Relaxed structures: Fe2Ni5

Biaxial strain was applied to Fe2Ni5 in the (11-20) plane. Positive strain is tensile. Indices refer to the conventional cell of the ordered crystal (R-3m). On the cubic axes of the simpler crystal in which Fe and Ni aren't told apart, (11-20) is of the type {110}. The atoms and the rest of the lattice relaxed, so that the only stress is the imposed one.

Fe2Ni5 (R-3m), -0.75% biaxial strain in the (11-20) plane, spin-polarized, relaxed in PBEsol:
{"group": "C2/m", "cell": {"a": 4.226, "b": 2.474, "c": 14.142, "beta": 95.72}, "sites": [["Fe", "4i", 0.1384, 0.5, 0.9249], ["Ni", "2d", 0, 0.5, 0.5], ["Ni", "4i", 0.0741, 0, 0.2168], ["Ni", "4i", 0.2129, 0, 0.6406]]}

Fe2Ni5 (R-3m), +0.75% biaxial strain in the (11-20) plane, spin-polarized, relaxed in PBEsol:
{"group": "C2/m", "cell": {"a": 4.29, "b": 2.445, "c": 14.356, "beta": 95.72}, "sites": [["Fe", "4i", 0.144, 0.5, 0.9247], ["Ni", "2d", 0, 0.5, 0.5], ["Ni", "4i", 0.0708, 0, 0.2169], ["Ni", "4i", 0.2139, 0, 0.6405]]}

Fe2Ni5 (R-3m), +1.5% biaxial strain in the (11-20) plane, spin-polarized, relaxed in PBEsol:
{"group": "C2/m", "cell": {"a": 4.322, "b": 2.432, "c": 14.463, "beta": 95.72}, "sites": [["Fe", "4i", 0.1459, 0.5, 0.9247], ["Ni", "2d", 0, 0.5, 0.5], ["Ni", "4i", 0.0698, 0, 0.2169], ["Ni", "4i", 0.2142, 0, 0.6405]]}

Fe2Ni5 (R-3m), +1.5% biaxial strain in the (11-20) plane, other dimensions held, spin-polarized, relaxed in PBEsol:
{"group": "C2/m", "cell": {"a": 4.322, "b": 2.459, "c": 14.463, "beta": 95.72}, "sites": [["Fe", "4i", 0.1438, 0.5, 0.9246], ["Ni", "2d", 0, 0.5, 0.5], ["Ni", "4i", 0.071, 0, 0.2169], ["Ni", "4i", 0.2138, 0, 0.6404]]}
